Relaxed structures: ZrRu

Hydrostatic pressure was applied to ZrRu. The atoms and the lattice relaxed at each pressure.

ZrRu (Pm-3m), relaxed in rSCAN (VASP):
{"group": "Pm-3m", "cell": {"a": 3.258}, "sites": [["Ru", "1a", 0, 0, 0], ["Zr", "1b", 0.5, 0.5, 0.5]]}

ZrRu (Pm-3m), at 3 GPa, relaxed in PBE (GPAW):
{"group": "Pm-3m", "cell": {"a": 3.248}, "sites": [["Ru", "1a", 0, 0, 0], ["Zr", "1b", 0.5, 0.5, 0.5]]}

ZrRu (Pm-3m), at 3 GPa, relaxed in PBEsol (VASP):
{"group": "Pm-3m", "cell": {"a": 3.217}, "sites": [["Ru", "1a", 0, 0, 0], ["Zr", "1b", 0.5, 0.5, 0.5]]}

ZrRu (Pm-3m), at 6 GPa, relaxed in PBE (GPAW):
{"group": "Pm-3m", "cell": {"a": 3.232}, "sites": [["Ru", "1a", 0, 0, 0], ["Zr", "1b", 0.5, 0.5, 0.5]]}

ZrRu (Pm-3m), at 12 GPa, relaxed in PBE (GPAW):
{"group": "Pm-3m", "cell": {"a": 3.203}, "sites": [["Ru", "1a", 0, 0, 0], ["Zr", "1b", 0.5, 0.5, 0.5]]}

ZrRu (Pm-3m), at 12 GPa, relaxed in PBEsol (VASP):
{"group": "Pm-3m", "cell": {"a": 3.175}, "sites": [["Ru", "1a", 0, 0, 0], ["Zr", "1b", 0.5, 0.5, 0.5]]}

ZrRu (Pm-3m), at 12 GPa, relaxed in rSCAN (VASP):
{"group": "Pm-3m", "cell": {"a": 3.198}, "sites": [["Ru", "1a", 0, 0, 0], ["Zr", "1b", 0.5, 0.5, 0.5]]}
